Computed properties of CuBiPCl (P3m1)

CuBiPCl was modelled from CuSbPI (P3m1; itself made from MnTe by substitution) by replacing I by Cl, then replacing Sb by Bi.

How was it computed?
VASP relaxed the cell in PBE+D3(BJ), with PBE PAW potentials (P, Cl, Cu, Bi_d), a 500 eV cutoff, Gaussian smearing of 0.02 eV. A copy was also relaxed with the machine-learned potential MACE-MPA-0+D3(BJ).

Computing times, on virtual CPUs of a shared server
Method | k-points | One run
PBE+D3(BJ) (VASP) | 9×9×4 | not given
r2SCAN+D3(BJ) (GPAW) | 9×9×4 | 1.8 min on 4 CPUs
MACE-MPA-0+D3(BJ) | n/a | under 1 s on 1 CPU
One run is the wall time to compute the 4-atom cell from scratch, at fixed geometry with those k-points, plus any analysis of its bands, orbitals and charges, which differs between methods.

A machine-learned potential finds that this structure, once disturbed, distorts and gains at least 57 meV per atom. Spin-orbit coupling is left out of the properties listed below, though the crystal holds Bi. The formation energy's elemental references include orthorhombic P.

Where are the atoms?
data_CuBiPCl
_symmetry_space_group_name_H-M 'P3m1'
_symmetry_Int_Tables_number 156
_cell_length_a 3.813
_cell_length_b 3.813
_cell_length_c 6.7
_cell_angle_alpha 90
_cell_angle_beta 90
_cell_angle_gamma 120
loop_
_atom_site_label
_atom_site_fract_x
_atom_site_fract_y
_atom_site_fract_z
P1 0.6667 0.3333 0.7048
Cu1 0 0 0.5285
Bi1 0 0 0.9481
Cl1 0.3333 0.6667 0.3186

What is known of its stability?
At 0 K, PBE+D3(BJ) finds it unstable against strain, though LDA in the program GPAW finds no imaginary vibration at the zone centre.

What does the calculation predict?
Property | Method and value
Band gap (eV) | PBE+D3(BJ) gives 0.35
Formation energy (eV/atom) | PBE+D3(BJ) gives −0.188, MACE-MPA-0+D3(BJ) gives −0.279
Volume per atom (Å³) | PBE+D3(BJ) gives 21.09, MACE-MPA-0+D3(BJ) gives 20.02
Harmonic-mean electron mass (m_e) | PBE+D3(BJ) gives 0.276

In PBE+D3(BJ) the gap is indirect; the valence edge is mainly Cu d and P p; the conduction edge is mainly Bi p, Cu d and P p. r2SCAN+D3(BJ) in the program GPAW disagrees on the band gap, giving 0.64 eV.